Crystal record: Ag4NiF7 (F-43m)

The starting structure is that of Li4VF7 (F-43m), with V replaced by Ni, and Li replaced by Ag.

VASP relaxed the atoms and the lattice in PBE+U, with PBE PAW potentials (F, Ni_pv, Ag), a 520 eV cutoff, Gaussian smearing of 0.05 eV, U = 6.2 eV on Ni d and 4×4×4 k-points along the computed cell's own vectors. r2SCAN was run once at that geometry, with no U, from the same starting spins. The spins are collinear and spin–orbit coupling is left out, so no moment has an orbital part. An atom's moment is the part within a sphere round it, so the atoms' moments needn't add up to the cell's. In a test, such moments on V to Ni lay typically 0.2 to 0.4 μB from measured ordered moments. In a test, a search of spin orders like the one below ended with antiparallel spins for three in four known antiferromagnets, and with parallel ones for seven in eight ferromagnets.

Computing times, on virtual CPUs of a shared server
Method | k-points | Work | Runs | Total CPU time
PBE+U (VASP) | 4×4×4 | 1 cell of 12 atoms, relaxed | 14 | 13 h
r2SCAN (VASP) | 4×4×4 | 1 cell of 12 atoms, fixed geometry | 1 | 41 min
A total includes any relaxation, mostly from another method's geometry, and further runs for band edges, spin states, other properties or references, whose cells and meshes can differ.

A machine-learned potential finds that the relaxed structure, once disturbed, distorts and gains about 28 meV per atom or more. In a metal, r2SCAN tends to overstate moments. The PBE+U formation energy is against the pure elements, each relaxed by the same method but with no U on Ni. It includes the fitted corrections of Wang et al. (2021) that the Materials Project uses: −0.462 eV for each F and −2.541 eV for each Ni. In a test on known compounds, such values lay typically 0.05 eV per atom from measured enthalpies, and over 0.18 in one case of ten. It doesn't show whether the crystal is stable against other compounds.

The crystal is cubic (F-43m). Its 12-atom cell in fractional coordinates:
a, b, c = 6.771, 6.771, 6.771 Å; α, β, γ = 60°, 60°, 60°
F 0.7101 0.2899 0.2899
F 0.2899 0.7101 0.2899
F 0.2899 0.2899 0.7101
F 0.2899 0.7101 0.7101
F 0.25 0.25 0.25
F 0.7101 0.7101 0.2899
F 0.7101 0.2899 0.7101
Ni 0.5 0.5 0.5
Ag 0.11 0.11 0.11
Ag 0.67 0.11 0.11
Ag 0.11 0.67 0.11
Ag 0.11 0.11 0.67

Spin moments in μB, in the same order of atoms:
PBE+U: −0.02 −0.02 −0.02 −0.02 −0.10 −0.02 −0.02 1.78 −0.14 −0.14 −0.14 −0.14
r2SCAN: 0.07 0.07 0.07 0.07 0.08 0.07 0.07 1.91 0.11 0.11 0.11 0.11

Property | Method and value
Net spin moment of the 12-atom cell | PBE+U gives 1.00 μB, r2SCAN gives 2.91 μB
Formation energy | PBE+U gives −1.460 eV/atom
Volume | PBE+U gives 18.29 Å³ per atom

In PBE+U the state given has parallel spins, and no gap or one of under 0.1 eV. Its spins started with sizes of 3 μB on Ni. The crystal was first relaxed from a start with parallel spins, and two other patterns of signs were then tried at that geometry. The first state is the one given. The nearest other had antiparallel spins that cancel, and lay 29 meV per atom of Ni above it. An order that wasn't tried may lie lower. The relaxation kept the symmetry of the atoms and their starting spins. Any distortions of under 0.02 Å were then averaged out. r2SCAN reached another spin state than PBE+U did.